Relaxed structures: MgCdO2

In MgCdO2, a fraction x of the Cd atoms was replaced by Zn. Every composition used one cell of 8 atoms with 2 of these sites, and the atoms and the lattice relaxed.

MgCdO2 (I-42d), relaxed in LAK (VASP):
{"group": "I-42d", "cell": {"a": 4.905, "c": 9.461}, "sites": [["Cd", "4b", 0, 0, 0.5], ["Mg", "4a", 0, 0, 0], ["O", "8d", 0.2041, 0.75, 0.125]]}

MgCdO2 (I-42d), relaxed in TPSSh (VASP):
{"group": "I-42d", "cell": {"a": 4.875, "c": 9.442}, "sites": [["Cd", "4b", 0, 0, 0.5], ["Mg", "4a", 0, 0, 0], ["O", "8d", 0.2076, 0.75, 0.125]]}

MgCdO2 (I-42d), relaxed in LDA (SIESTA):
{"group": "I-42d", "cell": {"a": 4.803, "c": 9.406}, "sites": [["Cd", "4b", 0, 0, 0.5], ["Mg", "4a", 0, 0, 0], ["O", "8d", 0.2118, 0.75, 0.125]]}

Mg2ZnCdO4 (I-4), relaxed in PBEsol (our DFT code):
{"group": "I-4", "cell": {"a": 4.682, "c": 9.337}, "sites": [["Cd", "2b", 0, 0, 0.5], ["Mg", "2a", 0, 0, 0], ["Mg", "2c", 0, 0.5, 0.25], ["O", "8g", 0.2299, 0.7692, 0.1334], ["Zn", "2d", 0, 0.5, 0.75]]}

Mg2ZnCdO4 (I-4), relaxed in LAK (VASP):
{"group": "I-4", "cell": {"a": 4.734, "c": 9.371}, "sites": [["Cd", "2b", 0, 0, 0.5], ["Mg", "2a", 0, 0, 0], ["Mg", "2c", 0, 0.5, 0.25], ["O", "8g", 0.2237, 0.7696, 0.1336], ["Zn", "2d", 0, 0.5, 0.75]]}

Mg2ZnCdO4 (I-4), relaxed in TPSSh (VASP):
{"group": "I-4", "cell": {"a": 4.714, "c": 9.331}, "sites": [["Cd", "2b", 0, 0, 0.5], ["Mg", "2a", 0, 0, 0], ["Mg", "2c", 0, 0.5, 0.25], ["O", "8g", 0.2265, 0.7693, 0.1335], ["Zn", "2d", 0, 0.5, 0.75]]}

Mg2ZnCdO4 (I-4), relaxed in LDA (SIESTA):
{"group": "I-4", "cell": {"a": 4.65, "c": 9.279}, "sites": [["Cd", "2b", 0, 0, 0.5], ["Mg", "2a", 0, 0, 0], ["Mg", "2c", 0, 0.5, 0.25], ["O", "8g", 0.2305, 0.7694, 0.1335], ["Zn", "2d", 0, 0.5, 0.75]]}

MgZnO2 (I-42d), relaxed in HSE06 (our DFT code):
{"group": "I-42d", "cell": {"a": 4.551, "c": 9.172}, "sites": [["Mg", "4a", 0, 0, 0], ["O", "8d", 0.2465, 0.75, 0.125], ["Zn", "4b", 0, 0, 0.5]]}

MgZnO2 (I-42d), relaxed in TPSSh (VASP):
{"group": "I-42d", "cell": {"a": 4.558, "c": 9.203}, "sites": [["Mg", "4a", 0, 0, 0], ["O", "8d", 0.2456, 0.75, 0.125], ["Zn", "4b", 0, 0, 0.5]]}
